Monoclinic Ni4CuAgPb2 from first principles

This crystal was built from Ni2CuSn (Pmmn) by replacing Sn by Pb, then making a 2 + 2 superlattice of Cu and Ag (100) planes (on the ordered crystal's own axes).

r2SCAN: meta-GGA DFT (VASP), gave the structure
PBEsol: plane-wave DFT (VASP), relaxed for itself

Computing times, on virtual CPUs of a shared Intel Xeon server
Method | k-points | One run
r2SCAN (VASP) | 7×6×4 | not given
r2SCAN (GPAW) | 7×6×4 | 25 min on 8 CPUs
PBEsol (VASP) | 7×6×4 | not given
One run is the wall time to compute the 16-atom cell from scratch, at fixed geometry with those k-points, plus any analysis of its bands, orbitals and charges, which differs between methods.

The properties listed below are for a state with no moment on Ni. The density of states is a broadened average over interpolated bands, and can be 20% or more from the value at the Fermi level itself.

The crystal is monoclinic (P21/m). Its primitive cell in extended XYZ format, in Å:
16
Lattice="0 -4.3892 -0.1581 -5.9819 0 0 0 -0.3189 -8.8719" pbc="T T T"
Ni -1.374 -3.404 -7.021
Ni -1.581 -3.47 -2.363
Ni -1.41 -1.318 -8.884
Ni -1.617 -1.384 -4.227
Ni -4.608 -3.404 -7.021
Ni -4.401 -3.47 -2.363
Ni -4.572 -1.318 -8.884
Ni -4.365 -1.384 -4.227
Ag -2.991 -1.262 -6.673
Ag 0 -3.526 -4.575
Cu -2.991 -1.216 -2.131
Cu 0 -3.253 -0.245
Pb 0 -1.229 -6.552
Pb 0 -1.259 -2.19
Pb -2.991 -3.21 -0.186
Pb -2.991 -3.558 -4.696

Formation energy (eV/atom): r2SCAN gives 0.198, PBEsol gives 0.148
Volume per atom (Å³): r2SCAN gives 14.54, PBEsol gives 14.26
Density of states within 0.4 eV of E_F (states/eV per atom): r2SCAN gives 0.59, PBEsol gives 0.61

It has no band gap in r2SCAN, and the states at the Fermi level are mainly Ni d. The force field EAM has no result, as it relaxes the crystal to another structure.

The machine-learned potential MACE-MPA-0 relaxes the crystal into a higher symmetry, or very nearly so. In r2SCAN it is unstable against its elements.